Relaxed structures: TiTaNbC3

In TiTaNbC3, every Nb atom was replaced by V or W. Each began in the structure of TiTaNbC3, and the atoms and the lattice relaxed within its symmetry.

TiTaWC3 (I4mm), relaxed in PBEsol:
{"group": "I4mm", "cell": {"a": 3.082, "c": 13.096}, "sites": [["C", "2a", 0, 0, 0.1665], ["C", "2a", 0, 0, 0.499], ["C", "2a", 0, 0, 0.834], ["Ta", "2a", 0, 0, 0.6717], ["Ti", "2a", 0, 0, 0.3355], ["W", "2a", 0, 0, 0.9932]]}

TiTaVC3 (I4mm), held on the lattice of TiTaNbC3, relaxed in PBEsol:
{"group": "I4mm", "cell": {"a": 3.115, "c": 13.183}, "sites": [["C", "2a", 0, 0, 0.165], ["C", "2a", 0, 0, 0.4984], ["C", "2a", 0, 0, 0.8371], ["Ta", "2a", 0, 0, 0.6667], ["Ti", "2a", 0, 0, 0.3379], ["V", "2a", 0, 0, 0.9949]]}
